Relaxed structures: Ge

Films of Ge with (110) faces were cut to different thicknesses. Hydrogen caps every broken bond. The in-plane lattice was held at the bulk's, and all atoms relaxed.

The (110) surface of Ge (Ia-3), 4.9 Å film, hydrogen-capped, relaxed in r2SCAN (VASP):
16
Lattice="6.0326 0 0 -2.0109 5.6876 0 0 0 19.2813" pbc="T T F"
H -0.049 2.02 6.271
H 3.614 2.702 6.58
H 1.271 0.217 7.189
Ge 4.863 2.181 7.297
H 2.786 4.548 7.754
Ge 4.286 0.135 8.444
Ge 1.892 0.074 8.588
Ge -0.554 3.434 9.26
Ge 1.411 2.044 10.021
Ge 3.461 3.23 10.694
Ge 2.72 5.508 10.837
H 1.348 5.565 11.527
Ge 0.435 1.046 11.984
H 3.802 2.692 12.092
H 1.342 0.042 12.701
H -0.09 2.049 13.01

The (110) surface of Ge (Ia-3), 7.4 Å film, hydrogen-capped, relaxed in r2SCAN (VASP):
20
Lattice="6.0326 0 0 -2.0109 5.6876 0 0 0 21.7388" pbc="T T F"
H -0.13 1.942 6.344
H 3.507 2.556 6.622
H 1.322 0.062 7.046
Ge 4.767 2.086 7.358
H 2.819 4.463 7.844
Ge 4.244 0.029 8.518
Ge -0.16 5.673 8.488
Ge -0.645 3.388 9.289
Ge 1.365 1.982 9.869
Ge 3.392 3.113 10.791
Ge 2.64 5.418 10.948
Ge 0.645 0.861 11.87
Ge 0.645 5.143 12.45
Ge 3.799 2.815 13.221
Ge 0.16 2.859 13.251
H 3.214 4.069 13.894
Ge 3.276 0.758 14.381
H 0.688 2.782 14.693
H 4.537 0.288 15.117
H 2.141 0.902 15.395

The (110) surface of Ge (Ia-3), 9.8 Å film, hydrogen-capped, relaxed in r2SCAN (VASP):
24
Lattice="6.0326 0 0 -2.0109 5.6876 0 0 0 24.1962" pbc="T T F"
H -0.071 2.042 6.354
H 3.566 2.65 6.626
H 1.304 0.128 7.085
Ge 4.819 2.164 7.364
H 2.831 4.512 7.751
Ge 1.884 0.045 8.509
Ge 4.281 0.072 8.453
Ge -0.594 3.442 9.323
Ge 1.419 2.045 9.903
Ge 3.446 3.174 10.855
Ge 2.668 5.469 10.878
Ge 0.639 0.915 11.88
Ge 0.649 5.173 12.316
Ge 0.245 2.917 13.318
Ge 3.855 2.885 13.341
Ge 3.466 0.598 14.293
Ge 3.443 4.853 14.873
Ge 1.425 0.369 15.687
Ge 0.652 2.638 15.743
H -0.711 2.751 16.445
Ge 2.445 3.842 16.832
H -0.314 5.538 17.111
H 3.321 2.823 17.57
H 1.949 4.879 17.842
